Relaxed structures: InGa3As4

Films of InGa3As4 with (010) faces were cut to different thicknesses. Each has the bulk's composition, and bare surfaces. Indices refer to the conventional cell of the ordered crystal (Cm). On the hexagonal axes of the simpler crystal in which Ga and In aren't told apart, (010) is of the type {11-20}. The in-plane lattice was held at the bulk's, and all atoms relaxed.

InGa3As4 (Cm), relaxed in PBEsol (GPAW):
{"group": "Cm", "cell": {"a": 15.179, "b": 4.08, "c": 7.068, "beta": 117.61}, "sites": [["As", "2a", 0.0555, 0.5, 0.2249], ["As", "2a", 0.064, 0, 0.7284], ["As", "2a", 0.3125, 0.5, 0.134], ["As", "2a", 0.3204, 0, 0.6651], ["Ga", "2a", 0.0038, 0.5, 0.8374], ["Ga", "2a", 0.2502, 0, 0.9142], ["Ga", "2a", 0.4966, 0.5, 0.3307], ["In", "2a", 0.2491, 0.5, 0.4174]]}

The (010) surface of InGa3As4 (Cm), 4.1 Å film, relaxed in PBEsol (GPAW):
16
Lattice="13.4505 -0.0004 0 -0.017 7.0676 0 0 0 15.0407" pbc="T T F"
As 12.563 1.101 6.09
As 8.983 5.899 6.231
As 2.402 6.068 6.187
As 5.755 1.077 6.543
Ga 0.125 6.18 7.033
In 10.217 0.919 7.17
Ga 3.451 0.887 7.317
Ga 6.85 6.137 7.364
Ga 0.133 2.603 7.676
Ga 10.168 4.421 7.724
In 3.483 4.453 7.871
Ga 6.858 2.646 8.008
As 12.472 4.611 8.498
As 2.266 2.365 8.81
As 9.135 2.534 8.854
As 5.829 4.635 8.95

The (010) surface of InGa3As4 (Cm), 6.1 Å film, relaxed in PBEsol (GPAW):
24
Lattice="13.4505 -0.0004 0 -0.017 7.0676 0 0 0 17.0814" pbc="T T F"
As 2.407 5.798 6.193
As 5.832 1.244 6.346
As 12.717 1.402 6.283
As 9.155 5.645 6.282
In 10.24 0.874 6.81
Ga 3.502 0.777 6.915
Ga 6.885 6.205 6.936
Ga 0.147 6.304 6.929
Ga 6.552 2.203 8.541
As 2.39 2.29 8.541
Ga 13.304 2.289 8.541
As 9.059 2.467 8.541
As 5.839 4.637 8.541
As 12.481 4.741 8.541
In 3.195 4.829 8.541
Ga 9.895 4.851 8.541
Ga 6.885 6.205 10.145
Ga 3.502 0.777 10.166
Ga 0.147 6.304 10.152
In 10.24 0.874 10.272
As 5.832 1.244 10.736
As 12.717 1.402 10.798
As 9.155 5.645 10.799
As 2.407 5.798 10.888

The (010) surface of InGa3As4 (Cm), 8.2 Å film, relaxed in PBEsol (GPAW):
32
Lattice="13.4505 -0.0004 0 -0.017 7.0676 0 0 0 19.1221" pbc="T T F"
As 2.432 5.862 6.141
As 12.725 1.326 6.248
As 9.147 5.687 6.262
As 5.838 1.23 6.444
In 10.284 0.844 6.93
Ga 3.526 0.762 7.047
Ga 0.191 6.279 6.979
Ga 6.941 6.24 7.09
Ga 13.368 2.314 8.416
In 3.252 4.781 8.389
Ga 9.966 4.776 8.413
Ga 6.593 2.3 8.54
As 12.509 4.693 8.491
As 2.417 2.297 8.597
As 9.083 2.459 8.559
As 5.867 4.686 8.633
As 12.601 1.152 10.489
As 9.134 5.831 10.525
As 5.792 1.16 10.631
Ga 13.31 5.834 10.582
As 2.35 5.993 10.563
Ga 3.25 1.242 10.71
In 9.986 1.247 10.734
Ga 6.634 5.848 10.706
Ga 0.225 2.706 12.032
Ga 6.924 2.745 12.143
Ga 10.243 4.296 12.075
In 3.55 4.378 12.192
As 12.555 4.764 12.678
As 2.431 2.154 12.86
As 5.991 4.86 12.874
As 9.165 2.328 12.982

The (010) surface of InGa3As4 (Cm), 10.2 Å film, relaxed in PBEsol (GPAW):
40
Lattice="13.4505 -0.0004 0 -0.017 7.0676 0 0 0 21.1629" pbc="T T F"
As 2.429 5.82 6.153
As 12.773 1.352 6.318
As 9.189 5.679 6.299
As 5.843 1.219 6.406
In 10.32 0.849 6.897
Ga 3.532 0.737 7.002
Ga 0.215 6.287 7.022
Ga 6.961 6.24 7.05
In 3.266 4.773 8.415
As 2.435 2.291 8.546
Ga 6.601 2.281 8.509
Ga 13.39 2.328 8.503
As 9.081 2.488 8.462
As 12.523 4.706 8.544
Ga 9.988 4.792 8.473
As 5.88 4.661 8.563
As 5.817 1.147 10.581
Ga 3.3 1.177 10.581
In 9.983 1.245 10.581
As 12.609 1.222 10.581
As 9.16 5.82 10.581
Ga 6.667 5.861 10.581
Ga 13.326 5.914 10.581
As 2.364 5.95 10.581
As 2.435 2.291 12.616
As 5.88 4.661 12.6
As 12.523 4.706 12.619
Ga 6.601 2.281 12.654
Ga 13.39 2.328 12.66
As 9.081 2.488 12.701
In 3.266 4.773 12.748
Ga 9.988 4.792 12.69
Ga 6.961 6.24 14.113
Ga 0.215 6.287 14.141
Ga 3.532 0.737 14.161
In 10.32 0.849 14.266
As 5.843 1.219 14.756
As 12.773 1.352 14.845
As 9.189 5.679 14.863
As 2.429 5.82 15.01
